Relaxed structures: NaLiMnS2

In NaLiMnS2, every Mn atom was replaced by Co or Zn. Each began in the structure of NaLiMnS2, and the atoms and the lattice relaxed within its symmetry.

NaLiMnS2 (Cm), spin-polarized, relaxed in r2SCAN:
{"group": "Cm", "cell": {"a": 6.946, "b": 4.027, "c": 6.763, "beta": 90.13}, "sites": [["Li", "2a", 0.3331, 0, 0.6739], ["Mn", "2a", 0.1649, 0.5, 0.4033], ["Na", "2a", 0.0008, 0, 0.9988], ["S", "2a", 0.167, 0.5, 0.7548], ["S", "2a", 0.3344, 0, 0.2879]]}

NaLiMnS2 (Cm), spin-polarized, relaxed in PBEsol:
{"group": "Cm", "cell": {"a": 6.81, "b": 3.961, "c": 6.703, "beta": 90.24}, "sites": [["Li", "2a", 0.3327, 0, 0.6678], ["Mn", "2a", 0.1634, 0.5, 0.4039], ["Na", "2a", 0.0014, 0, 0.0015], ["S", "2a", 0.1672, 0.5, 0.7521], ["S", "2a", 0.3354, 0, 0.2934]]}

NaLiMnS2 (Cm), spin-polarized, relaxed in r2SCAN+rVV10:
{"group": "Cm", "cell": {"a": 6.919, "b": 4.011, "c": 6.706, "beta": 90.13}, "sites": [["Li", "2a", 0.333, 0, 0.6744], ["Mn", "2a", 0.1648, 0.5, 0.4024], ["Na", "2a", 0.0008, 0, 0], ["S", "2a", 0.167, 0.5, 0.7561], ["S", "2a", 0.3344, 0, 0.2858]]}

NaLiMnS2 (Cm), spin-polarized, relaxed in HSE06:
{"group": "Cm", "cell": {"a": 6.985, "b": 4.05, "c": 6.824, "beta": 90.11}, "sites": [["Li", "2a", 0.3331, 0, 0.6764], ["Mn", "2a", 0.1656, 0.5, 0.4039], ["Na", "2a", 0.0007, 0, 0.9956], ["S", "2a", 0.167, 0.5, 0.755], ["S", "2a", 0.3337, 0, 0.2878]]}

NaLiCoS2 (Cm), spin-polarized, relaxed in PBEsol:
{"group": "Cm", "cell": {"a": 6.539, "b": 3.802, "c": 6.653, "beta": 90.02}, "sites": [["Co", "2a", 0.1654, 0.5, 0.407], ["Li", "2a", 0.3318, 0, 0.6574], ["Na", "2a", 0.0006, 0, 0.0081], ["S", "2a", 0.1667, 0.5, 0.7451], ["S", "2a", 0.3354, 0, 0.3012]]}

NaLiCoS2 (Cm), spin-polarized, relaxed in r2SCAN+rVV10:
{"group": "Cm", "cell": {"a": 6.731, "b": 3.895, "c": 6.618, "beta": 90.08}, "sites": [["Co", "2a", 0.1652, 0.5, 0.4058], ["Li", "2a", 0.3327, 0, 0.6649], ["Na", "2a", 0.0004, 0, 0.0056], ["S", "2a", 0.1667, 0.5, 0.75], ["S", "2a", 0.335, 0, 0.2923]]}

NaLiCoS2 (Cm), spin-polarized, relaxed in HSE06:
{"group": "Cm", "cell": {"a": 6.825, "b": 3.95, "c": 6.749, "beta": 90.04}, "sites": [["Co", "2a", 0.1658, 0.5, 0.4077], ["Li", "2a", 0.333, 0, 0.6682], ["Na", "2a", 0.0003, 0, 0.999], ["S", "2a", 0.1668, 0.5, 0.7499], ["S", "2a", 0.3341, 0, 0.2937]]}

NaLiZnS2 (P3m1), relaxed in r2SCAN:
{"group": "P3m1", "cell": {"a": 3.944, "c": 6.752}, "sites": [["Li", "1a", 0, 0, 0.3322], ["Na", "1b", "1/3", "2/3", 0.0009], ["S", "1a", 0, 0, 0.7112], ["S", "1c", "2/3", "1/3", 0.2477], ["Zn", "1c", "2/3", "1/3", 0.5892]]}

NaLiZnS2 (P3m1), relaxed in r2SCAN+rVV10:
{"group": "P3m1", "cell": {"a": 3.928, "c": 6.7}, "sites": [["Li", "1a", 0, 0, 0.3319], ["Na", "1b", "1/3", "2/3", 0.9998], ["S", "1a", 0, 0, 0.7132], ["S", "1c", "2/3", "1/3", 0.2464], ["Zn", "1c", "2/3", "1/3", 0.59]]}

NaLiZnS2 (Cm), held on the lattice of NaLiMnS2, relaxed in r2SCAN:
{"group": "Cm", "cell": {"a": 6.946, "b": 4.027, "c": 6.763, "beta": 90.14}, "sites": [["Li", "2a", 0.333, 0, 0.6685], ["Na", "2a", 0.0007, 0, 0.9977], ["S", "2a", 0.1671, 0.5, 0.7514], ["S", "2a", 0.3327, 0, 0.291], ["Zn", "2a", 0.1665, 0.5, 0.4101]]}

NaLiZnS2 (Cm), held on the lattice of NaLiMnS2, relaxed in PBEsol:
{"group": "Cm", "cell": {"a": 6.81, "b": 3.961, "c": 6.703, "beta": 90.24}, "sites": [["Li", "2a", 0.3327, 0, 0.6668], ["Na", "2a", 0.001, 0, 0.9988], ["S", "2a", 0.1673, 0.5, 0.7531], ["S", "2a", 0.3323, 0, 0.2895], ["Zn", "2a", 0.1667, 0.5, 0.4105]]}

NaLiZnS2 (Cm), held on the lattice of NaLiMnS2, relaxed in r2SCAN+rVV10:
{"group": "Cm", "cell": {"a": 6.918, "b": 4.011, "c": 6.706, "beta": 90.13}, "sites": [["Li", "2a", 0.333, 0, 0.6691], ["Na", "2a", 0.0006, 0, 0.999], ["S", "2a", 0.167, 0.5, 0.7527], ["S", "2a", 0.3328, 0, 0.2888], ["Zn", "2a", 0.1666, 0.5, 0.4091]]}

NaLiZnS2 (Cm), held on the lattice of NaLiMnS2, relaxed in HSE06:
{"group": "Cm", "cell": {"a": 6.985, "b": 4.05, "c": 6.825, "beta": 90.11}, "sites": [["Li", "2a", 0.3331, 0, 0.6691], ["Na", "2a", 0.0007, 0, 0.9944], ["S", "2a", 0.1671, 0.5, 0.7507], ["S", "2a", 0.3326, 0, 0.294], ["Zn", "2a", 0.1666, 0.5, 0.4105]]}
